Cubic Sm2HgMg from first principles

Sm2HgMg was modelled from Sm2HgZn (Fm-3m) by replacing Zn by Mg.

Method
VASP relaxed the cell in PBEsol, with PBE PAW potentials (Mg, Sm, Hg), a 500 eV cutoff, Gaussian smearing of 0.1 eV. That geometry also served for r2SCAN (VASP). A copy was also relaxed with the machine-learned potential SevenNet-l3i5.

Computing times, on virtual CPUs of a shared server
Method | k-points | One run
PBEsol (VASP) | 9×9×9 | 2.1 min on 2 CPUs
r2SCAN (VASP) | 9×9×9 | 6.3 min on 4 CPUs
SevenNet-l3i5 | n/a | under 1 s on 1 CPU
One run is the wall time to compute the 4-atom cell from scratch, at fixed geometry with those k-points, plus any analysis of its bands, orbitals and charges, which differs between methods.

The density of states is a broadened average over interpolated bands, and can be 20% or more from the value at the Fermi level itself. PBEsol: Without U the 4f levels lie too near the Fermi level. r2SCAN: Without U the 4f levels lie too near the Fermi level. Bulk Sm2HgMg was computed with parallel spins. At its relaxed geometry under PBEsol, the lower of two antiparallel starts ends about 15 meV per magnetic atom lower, so the moment, gap and stability given are not the ground state's.

Structure
data_Sm2HgMg
_symmetry_space_group_name_H-M 'Fm-3m'
_symmetry_Int_Tables_number 225
_cell_length_a 7.643
_cell_length_b 7.643
_cell_length_c 7.643
_cell_angle_alpha 90
_cell_angle_beta 90
_cell_angle_gamma 90
loop_
_atom_site_label
_atom_site_fract_x
_atom_site_fract_y
_atom_site_fract_z
Mg1 0 0 0.5
Sm1 0.25 0.25 0.25
Hg1 0 0 0

Properties
Formation energy (eV/atom): PBEsol gives −0.323, SevenNet-l3i5 gives −0.279
Spin moment per atom (μB): PBEsol gives 3.01, r2SCAN gives 2.99
Volume per atom (Å³): PBEsol gives 27.91, SevenNet-l3i5 gives 27.80
Bulk modulus (GPa): SevenNet-l3i5 gives 52
Density of states at E_F (states/eV per atom): PBEsol gives 4.24, r2SCAN gives 3.65

It has no band gap in PBEsol, and the states at the Fermi level are mainly Sm f.

Stability
At 0 K, SevenNet-l3i5 finds no imaginary vibration in a supercell of 32 atoms.